Crystal record: Y4AsS3 (I4/mmm)

Y4AsS3 was modelled from Y4SbS3 (I4/mmm) by replacing Sb by As.

How was it computed?
r2SCAN: meta-GGA DFT, gave the structure
HSE06: hybrid DFT, relaxed for itself

Computing times, on virtual CPUs of a shared AMD EPYC server
Method | k-points | One run
r2SCAN | 9×9×9 | 76 s on 1 CPU
r2SCAN+SOC | 9×9×9 | 90 s on 2 CPUs
HSE12s | 7×7×7 | 44 s on 8 CPUs
HSE06 | 7×7×7 | 36 s on 8 CPUs
One run is the wall time to compute the 8-atom cell from scratch, at fixed geometry with those k-points, plus any analysis of its bands, orbitals and charges, which differs between methods.

The formation energy's elemental references include the S8 molecule. The resistivity is only the part that phonons cause in a perfect, ordered crystal, by the Boltzmann equation with harmonic phonons and no thermal expansion. In tests, half of 74 compounds measured 1.1 to 2 times r2SCAN's value, or 1.2 to 2.1 times PBEsol's, in part from their defects. A quarter measured more, carbides often several times as much, and a few about a third less than was computed. The mean over directions is the inverse of the mean conductivity, and is near a polycrystal's value. HSE06 tends to make a metal's bands too wide and its moments too large, so a GGA is often nearer to measurement.

Where are the atoms?
data_Y4AsS3
_symmetry_space_group_name_H-M 'I4/mmm'
_symmetry_Int_Tables_number 139
_cell_length_a 5.609
_cell_length_b 5.609
_cell_length_c 11.205
_cell_angle_alpha 90
_cell_angle_beta 90
_cell_angle_gamma 90
loop_
_atom_site_label
_atom_site_fract_x
_atom_site_fract_y
_atom_site_fract_z
S1 0 0 0.5
S2 0 0.5 0.25
Y1 0 0.5 0
Y2 0 0 0.2506
As1 0 0 0

What does the calculation predict?
Property | Method and value
Formation energy (eV/atom) | r2SCAN gives −2.207, HSE06 gives −2.134
Volume per atom (Å³) | r2SCAN gives 22.03, HSE06 gives 21.79
Resistivity from phonons at 300 K (mean over directions), in μΩ cm | r2SCAN gives 21.7

It has no band gap in r2SCAN, and the states at the Fermi level are mainly Y d. It has none in HSE12s or HSE06 either.

What is known of its stability?
At 0 K, r2SCAN finds no imaginary vibration in a supercell of 64 atoms.